Relaxed structures: SrTiO3

In SrTiO3, one O atom in 18 (site 2 of 2) was replaced by H, F or Cl. All runs used one cell of 30 atoms, in which the atoms and the lattice relaxed.

H substituting for O (site 2 of 2) in SrTiO3 (P4/mbm), 1 in 18, relaxed in PBEsol (VASP):
30
Lattice="5.5126 -0.0054 3.8972 -0.0054 5.5125 3.8972 -5.5029 -5.5029 3.8913" pbc="T T T"
H 0 0 0
O -1.357 -1.36 1.813
Ti -2.751 -2.751 1.946
Ti 0.001 0 2.012
Sr 0.005 -2.754 3.894
O -2.678 -2.679 3.9
Sr -2.754 0.005 3.894
O -0.016 -0.016 3.875
Sr 2.742 -0.007 3.903
Sr -0.006 2.741 3.903
O 2.754 2.754 3.897
O -4.139 -4.136 5.741
Ti -2.742 -2.74 5.848
O 1.383 -1.376 5.843
Ti 0.002 0.002 5.843
O -1.378 1.38 5.842
O 1.369 1.372 5.809
O 4.147 1.361 5.781
Ti 2.746 2.745 5.838
O 1.363 4.15 5.781
O -1.359 -4.146 5.905
O -4.143 -1.356 5.904
O -1.365 -1.368 5.876
O 4.143 4.14 5.944
Sr 0.01 -2.737 7.783
Sr -2.737 0.011 7.783
O 0.02 0.02 7.811
O 2.683 2.683 7.785
Ti 0.003 0.004 9.674
O 1.362 1.364 9.873

F substituting for O (site 2 of 2) in SrTiO3 (P4/mbm), 1 in 18, spin-polarized, relaxed in PBEsol (VASP):
30
Lattice="5.5094 -0.0014 3.9276 -0.0014 5.5093 3.9276 -5.5048 -5.5048 3.9233" pbc="T T T"
F 0 0 0
O -1.352 -1.372 1.905
Ti -2.752 -2.752 1.962
Ti 0.003 0.003 2.091
Sr 0.002 -2.753 3.925
O -2.722 -2.723 3.93
Sr -2.753 0.002 3.925
O -0.003 -0.004 3.93
Sr 2.748 -0.005 3.942
Sr -0.003 2.747 3.942
O 2.754 2.754 3.928
O -4.149 -4.129 5.846
O -1.372 -4.152 5.915
Ti -2.749 -2.749 5.891
O -4.133 -1.353 5.915
O -1.361 -1.381 5.905
O 1.387 -1.365 5.89
Ti 0.002 0.002 5.889
O -1.384 1.368 5.888
O 1.364 1.384 5.874
O 4.136 1.356 5.864
Ti 2.752 2.752 5.887
O 4.152 4.132 5.933
O 1.375 4.155 5.863
Sr 0.006 -2.744 7.837
Sr -2.745 0.008 7.836
O 0.006 0.007 7.849
O 2.725 2.726 7.849
Ti 0 0 9.687
O 1.355 1.375 9.874

Cl substituting for O (site 2 of 2) in SrTiO3 (P4/mbm), 1 in 18, relaxed in PBEsol (VASP):
30
Lattice="5.5058 -0.0071 4.0628 -0.0066 5.5046 4.0622 -5.5079 -5.5076 4.0756" pbc="T T T"
Cl 0 0 0
Ti -2.754 -2.754 2.038
O -1.349 -1.402 2.19
O 1.328 1.384 2.195
Ti -0.009 -0.007 2.345
O -2.843 -2.849 4.06
Sr -0.001 -2.757 4.069
Sr -2.757 -0.002 4.069
Sr 2.645 0.018 4.142
Sr -0.002 2.646 4.143
O 2.75 2.749 4.063
O -0.003 -0.011 4.173
O -1.398 -4.167 5.977
O -4.112 -1.344 5.969
Ti -2.786 -2.79 6.082
O -1.364 -1.415 6.104
O 1.398 -1.356 6.108
Ti -0.004 -0.005 6.1
O -1.406 1.346 6.092
O 1.355 1.405 6.097
Ti 2.777 2.78 6.119
O 4.103 1.334 6.231
O 1.389 4.157 6.223
O -0.005 0.001 8.028
Sr -0.007 -2.656 8.057
Sr -2.654 -0.028 8.058
O 2.834 2.839 8.14
Ti 0 -0.004 9.856
O -1.336 -1.394 10.006
O 1.34 1.391 10.011
